Relaxed structures: MnPtSb

One point defect at a time was put into MnPtSb: Pt-on-Sb antisite; Pt vacancy. The perfect cell has 24 atoms. Its lattice was held, and the atoms relaxed.

MnPtSb (F-43m), spin-polarized, relaxed in r2SCAN (VASP):
{"group": "F-43m", "cell": {"a": 6.213}, "sites": [["Mn", "4b", 0, 0, 0.5], ["Pt", "4c", 0.25, 0.25, 0.25], ["Sb", "4a", 0, 0, 0]]}

A neutral Pt-on-Sb antisite in MnPtSb (F-43m), 24-atom cell, spin-polarized, relaxed in r2SCAN (VASP):
{"group": "F-43m", "cell": {"a": 12.427}, "sites": [["Mn", "4c", 0.25, 0.25, 0.25], ["Mn", "4d", 0.25, 0.25, 0.75], ["Mn", "24f", 0, 0, 0.2428], ["Pt", "4a", 0, 0, 0], ["Pt", "16e", 0.1242, 0.1242, 0.3758], ["Pt", "16e", 0.1272, 0.1272, 0.8728], ["Sb", "4b", 0, 0, 0.5], ["Sb", "24g", 0.0018, 0.25, 0.25]]}

A neutral Pt-on-Sb antisite in MnPtSb (F-43m), 24-atom cell, spin-polarized, relaxed in PBEsol (Quantum ESPRESSO):
{"group": "F-43m", "cell": {"a": 12.28}, "sites": [["Mn", "4c", 0.25, 0.25, 0.25], ["Mn", "4d", 0.25, 0.25, 0.75], ["Mn", "24f", 0, 0, 0.2407], ["Pt", "4a", 0, 0, 0], ["Pt", "16e", 0.1243, 0.1243, 0.3757], ["Pt", "16e", 0.1274, 0.1274, 0.8726], ["Sb", "4b", 0, 0, 0.5], ["Sb", "24g", 0.0018, 0.25, 0.25]]}

A neutral Pt vacancy in MnPtSb (F-43m), 24-atom cell, spin-polarized, relaxed in r2SCAN (VASP):
{"group": "F-43m", "cell": {"a": 12.427}, "sites": [["Mn", "16e", 0.1187, 0.1187, 0.8813], ["Mn", "16e", 0.1259, 0.1259, 0.3741], ["Pt", "4b", 0, 0, 0.5], ["Pt", "24g", 0.0014, 0.25, 0.75], ["Sb", "16e", 0.1217, 0.1217, 0.1217], ["Sb", "16e", 0.1252, 0.1252, 0.6252]]}

A neutral Pt vacancy in MnPtSb (F-43m), 24-atom cell, spin-polarized, relaxed in PBEsol (Quantum ESPRESSO):
{"group": "F-43m", "cell": {"a": 12.28}, "sites": [["Mn", "16e", 0.1194, 0.1194, 0.8806], ["Mn", "16e", 0.1261, 0.1261, 0.3739], ["Pt", "4b", 0, 0, 0.5], ["Pt", "24g", 0.0001, 0.25, 0.75], ["Sb", "16e", 0.1191, 0.1191, 0.1191], ["Sb", "16e", 0.1252, 0.1252, 0.6252]]}
